Orthorhombic TmCoGa3 from first principles

The starting structure is that of EuPdGa3 (Cmcm), with Eu replaced by Tm, and Pd replaced by Co.

Method
VASP relaxed the atoms and the lattice in PBE, with PBE PAW potentials (Co, Ga_d, Tm_3), a 520 eV cutoff, Gaussian smearing of 0.1 eV and 5×5×5 k-points along the computed cell's own vectors. The spins are collinear and spin–orbit coupling is left out, so no moment has an orbital part. An atom's moment is the part within a sphere round it, so the atoms' moments needn't add up to the cell's.

Computing times, on virtual CPUs of a shared server
Method | k-points | Work | Runs | Total CPU time
PBE (VASP) | 5×5×5 | 1 cell of 10 atoms, relaxed | 6 | 4.4 h
A total includes any relaxation, mostly from another method's geometry, and further runs for band edges, spin states, other properties or references, whose cells and meshes can differ.

The 4f electrons of Tm are frozen in the core, as in Tm³⁺, so no computed moment includes theirs. By Hund's rules the free ion has 7 μB, from spin and orbit together, and a crystal's field can lower that. The PBE formation energy is against the pure elements, each relaxed by the same method, and has no fitted corrections. In a test on known compounds, such values lay typically 0.05 eV per atom from measured enthalpies, and over 0.18 in one case of ten. It doesn't show whether the crystal is stable against other compounds.

Results
Property | Method and value
Net spin moment of the 10-atom cell, without the 4f electrons of Tm | PBE gives 0.00 μB
Formation energy | PBE gives −0.473 eV/atom
Volume | PBE gives 17.22 Å³ per atom

In PBE the state given has no atom with a moment of 0.1 μB or more, and no gap or one of under 0.1 eV. Its spins started with sizes of 2.5 μB on Co. The crystal was first relaxed from a start with parallel spins, and two other patterns of signs were then tried at that geometry. Both ended with much the same moments as the first. An order that wasn't tried may lie lower. The relaxation kept the symmetry of the atoms and their starting spins. Any distortions of under 0.02 Å were then averaged out.

Structure
The crystal is orthorhombic, Cmcm (No. 63), with a = 6.226 Å, b = 9.872 Å, c = 5.603 Å. These and the sites are of the conventional cell, and the computed one has 10 atoms.

Element | Site | Position | Spin moment in PBE, without the 4f electrons of Tm (μB)
Co | 4c | 0, 0.0855, 3/4 | 0.00
Ga | 4c | 0, 0.6826, 1/4 | 0.00
Ga | 8e | 0.2797, 0, 0 | 0.00
Tm | 4c | 0, 0.2268, 1/4 | 0.00